Relaxed structures: HfTaC2

One point defect at a time was put into HfTaC2: C vacancy (next to 6 Hf); Ta vacancy. The perfect cell has 32 atoms. Its lattice was held, and the atoms relaxed.

HfTaC2 (R-3m), relaxed in r2SCAN (VASP):
{"group": "R-3m", "cell": {"a": 3.215, "c": 31.486}, "sites": [["C", "3a", 0, 0, 0], ["C", "3b", 0, 0, 0.5], ["C", "6c", 0, 0, 0.2527], ["Hf", "6c", 0, 0, 0.124], ["Ta", "6c", 0, 0, 0.3734]]}

A neutral C vacancy (next to 6 Hf) in HfTaC2 (R-3m), 32-atom cell, relaxed in r2SCAN (VASP):
{"group": "R-3m", "cell": {"a": 6.43, "c": 31.486}, "sites": [["C", "3b", 0, 0, 0.5], ["C", "6c", 0, 0, 0.2482], ["C", "9d", 0, 0.5, 0.5], ["C", "9e", 0, 0.5, 0], ["C", "18h", 0.0006, 0.5003, 0.7528], ["Hf", "6c", 0, 0, 0.3749], ["Hf", "18h", 0.0077, 0.5038, 0.3773], ["Ta", "6c", 0, 0, 0.1257], ["Ta", "18h", 0.0019, 0.5009, 0.1261]]}

A neutral C vacancy (next to 6 Hf) in HfTaC2 (R-3m), 32-atom cell, relaxed in PBEsol (VASP):
{"group": "R-3m", "cell": {"a": 6.392, "c": 31.322}, "sites": [["C", "3b", 0, 0, 0.5], ["C", "6c", 0, 0, 0.2481], ["C", "9d", 0, 0.5, 0.5], ["C", "9e", 0, 0.5, 0], ["C", "18h", 0.0005, 0.5003, 0.7528], ["Hf", "6c", 0, 0, 0.3751], ["Hf", "18h", 0.0073, 0.5037, 0.3772], ["Ta", "6c", 0, 0, 0.1258], ["Ta", "18h", 0.0015, 0.5007, 0.1261]]}

A neutral Ta vacancy in HfTaC2 (R-3m), 32-atom cell, relaxed in r2SCAN (VASP):
{"group": "R3m", "cell": {"a": 6.43, "c": 31.486}, "sites": [["C", "3a", 0, 0, 0.2469], ["C", "3a", 0, 0, 0.5006], ["C", "3a", 0, 0, 0.7536], ["C", "3a", 0, 0, 0.9995], ["C", "9b", 0.001, 0.5005, 0.0003], ["C", "9b", 0.0131, 0.5066, 0.2478], ["C", "9b", 0.167, 0.334, 0.0859], ["C", "9b", 0.171, 0.342, 0.8317], ["Hf", "3a", 0, 0, 0.3757], ["Hf", "3a", 0, 0, 0.6254], ["Hf", "9b", 0.0038, 0.5019, 0.6221], ["Hf", "9b", 0.167, 0.3341, 0.7087], ["Ta", "3a", 0, 0, 0.1255], ["Ta", "9b", 0.1698, 0.3395, 0.2084], ["Ta", "9b", 0.1704, 0.3407, 0.4616]]}

A neutral Ta vacancy in HfTaC2 (R-3m), 32-atom cell, relaxed in PBEsol (VASP):
{"group": "R3m", "cell": {"a": 6.392, "c": 31.322}, "sites": [["C", "3a", 0, 0, 0.0005], ["C", "3a", 0, 0, 0.2465], ["C", "3a", 0, 0, 0.4996], ["C", "3a", 0, 0, 0.7531], ["C", "9b", 0.0006, 0.5003, 0.2473], ["C", "9b", 0.007, 0.5035, 0.5012], ["C", "9b", 0.1672, 0.3344, 0.3331], ["C", "9b", 0.1723, 0.3447, 0.0858], ["Hf", "3a", 0, 0, 0.3747], ["Hf", "3a", 0, 0, 0.6242], ["Hf", "9b", 0.0007, 0.5003, 0.6245], ["Hf", "9b", 0.1683, 0.3366, 0.7111], ["Ta", "3a", 0, 0, 0.8745], ["Ta", "9b", 0.0049, 0.5025, 0.1252], ["Ta", "9b", 0.0062, 0.5031, 0.8719]]}
